Relaxed structures: Sr2Pd3AuGa4

In Sr2Pd3AuGa4, one Ga atom in 16 (site 1 of 3) was replaced by Zn or In. All runs used one cell of 40 atoms, in which the atoms and the lattice relaxed.

Sr2Pd3AuGa4 (P-4m2), relaxed in r2SCAN+rVV10:
{"group": "P-4m2", "cell": {"a": 4.458, "c": 10.077}, "sites": [["Au", "1b", 0.5, 0.5, 0], ["Ga", "1c", 0.5, 0.5, 0.5], ["Ga", "1d", 0, 0, 0.5], ["Ga", "2g", 0, 0.5, 0.8736], ["Pd", "1a", 0, 0, 0], ["Pd", "2g", 0, 0.5, 0.6243], ["Sr", "2g", 0, 0.5, 0.2487]]}

Zn substituting for Ga (site 1 of 3) in Sr2Pd3AuGa4 (P-4m2), 1 in 16, relaxed in r2SCAN:
{"group": "I-4m2", "cell": {"a": 8.977, "c": 20.175}, "sites": [["Au", "2a", 0, 0, 0], ["Au", "2b", 0, 0, 0.5], ["Au", "4f", 0, 0.5, 0.0006], ["Ga", "2d", 0, 0.5, 0.75], ["Ga", "4e", 0, 0, 0.2513], ["Ga", "8h", 0.2492, 0.2508, 0.25], ["Ga", "8i", 0, 0.2496, 0.0631], ["Ga", "8i", 0, 0.2504, 0.5626], ["Pd", "8g", 0.2498, 0.2498, 0], ["Pd", "8i", 0, 0.247, 0.1884], ["Pd", "8i", 0, 0.2504, 0.6879], ["Sr", "8i", 0, 0.2502, 0.8758], ["Sr", "8i", 0, 0.2503, 0.3759], ["Zn", "2c", 0, 0.5, 0.25]]}

Zn substituting for Ga (site 1 of 3) in Sr2Pd3AuGa4 (P-4m2), 1 in 16, relaxed in PBEsol:
{"group": "I-4m2", "cell": {"a": 8.88, "c": 20.155}, "sites": [["Au", "2a", 0, 0, 0], ["Au", "2b", 0, 0, 0.5], ["Au", "4f", 0, 0.5, 0.0003], ["Ga", "2d", 0, 0.5, 0.75], ["Ga", "4e", 0, 0, 0.2511], ["Ga", "8h", 0.2489, 0.2511, 0.25], ["Ga", "8i", 0, 0.2497, 0.0636], ["Ga", "8i", 0, 0.2502, 0.5634], ["Pd", "8g", 0.25, 0.25, 0], ["Pd", "8i", 0, 0.2471, 0.1878], ["Pd", "8i", 0, 0.2504, 0.6878], ["Sr", "8i", 0, 0.2501, 0.8756], ["Sr", "8i", 0, 0.2505, 0.3757], ["Zn", "2c", 0, 0.5, 0.25]]}

Zn substituting for Ga (site 1 of 3) in Sr2Pd3AuGa4 (P-4m2), 1 in 16, relaxed in r2SCAN+rVV10:
{"group": "I-4m2", "cell": {"a": 8.921, "c": 20.125}, "sites": [["Au", "2a", 0, 0, 0], ["Au", "2b", 0, 0, 0.5], ["Au", "4f", 0, 0.5, 0.0005], ["Ga", "2d", 0, 0.5, 0.75], ["Ga", "4e", 0, 0, 0.2512], ["Ga", "8h", 0.2492, 0.2508, 0.25], ["Ga", "8i", 0, 0.2497, 0.0633], ["Ga", "8i", 0, 0.2504, 0.5629], ["Pd", "8g", 0.2499, 0.2499, 0], ["Pd", "8i", 0, 0.2472, 0.1881], ["Pd", "8i", 0, 0.2504, 0.6877], ["Sr", "8i", 0, 0.2502, 0.8757], ["Sr", "8i", 0, 0.2503, 0.3758], ["Zn", "2c", 0, 0.5, 0.25]]}

In substituting for Ga (site 1 of 3) in Sr2Pd3AuGa4 (P-4m2), 1 in 16, relaxed in r2SCAN:
{"group": "I-4m2", "cell": {"a": 8.993, "c": 20.304}, "sites": [["Au", "2a", 0, 0, 0], ["Au", "2b", 0, 0, 0.5], ["Au", "4f", 0, 0.5, 0.5007], ["Ga", "2d", 0, 0.5, 0.75], ["Ga", "4e", 0, 0, 0.2515], ["Ga", "8h", 0.2494, 0.2506, 0.25], ["Ga", "8i", 0, 0.2502, 0.563], ["Ga", "8i", 0, 0.2504, 0.0615], ["In", "2c", 0, 0.5, 0.25], ["Pd", "8g", 0.2494, 0.2494, 0.5], ["Pd", "8i", 0, 0.2388, 0.1851], ["Pd", "8i", 0, 0.2502, 0.6879], ["Sr", "8i", 0, 0.2476, 0.3776], ["Sr", "8i", 0, 0.251, 0.8758]]}

In substituting for Ga (site 1 of 3) in Sr2Pd3AuGa4 (P-4m2), 1 in 16, relaxed in PBEsol:
{"group": "I-4m2", "cell": {"a": 8.897, "c": 20.28}, "sites": [["Au", "2a", 0, 0, 0], ["Au", "2b", 0, 0, 0.5], ["Au", "4f", 0, 0.5, 0.5007], ["Ga", "2d", 0, 0.5, 0.75], ["Ga", "4e", 0, 0, 0.2519], ["Ga", "8h", 0.2494, 0.2506, 0.25], ["Ga", "8i", 0, 0.2501, 0.5636], ["Ga", "8i", 0, 0.2504, 0.0621], ["In", "2c", 0, 0.5, 0.25], ["Pd", "8g", 0.2492, 0.2492, 0.5], ["Pd", "8i", 0, 0.2385, 0.1849], ["Pd", "8i", 0, 0.2503, 0.6875], ["Sr", "8i", 0, 0.2479, 0.3774], ["Sr", "8i", 0, 0.2511, 0.8758]]}

In substituting for Ga (site 1 of 3) in Sr2Pd3AuGa4 (P-4m2), 1 in 16, relaxed in r2SCAN+rVV10:
{"group": "I-4m2", "cell": {"a": 8.94, "c": 20.245}, "sites": [["Au", "2a", 0, 0, 0], ["Au", "2b", 0, 0, 0.5], ["Au", "4f", 0, 0.5, 0.5008], ["Ga", "2d", 0, 0.5, 0.75], ["Ga", "4e", 0, 0, 0.2516], ["Ga", "8h", 0.2493, 0.2507, 0.25], ["Ga", "8i", 0, 0.2501, 0.5632], ["Ga", "8i", 0, 0.2504, 0.0616], ["In", "2c", 0, 0.5, 0.25], ["Pd", "8g", 0.2492, 0.2492, 0.5], ["Pd", "8i", 0, 0.2388, 0.1849], ["Pd", "8i", 0, 0.2502, 0.6878], ["Sr", "8i", 0, 0.2478, 0.3775], ["Sr", "8i", 0, 0.251, 0.8758]]}
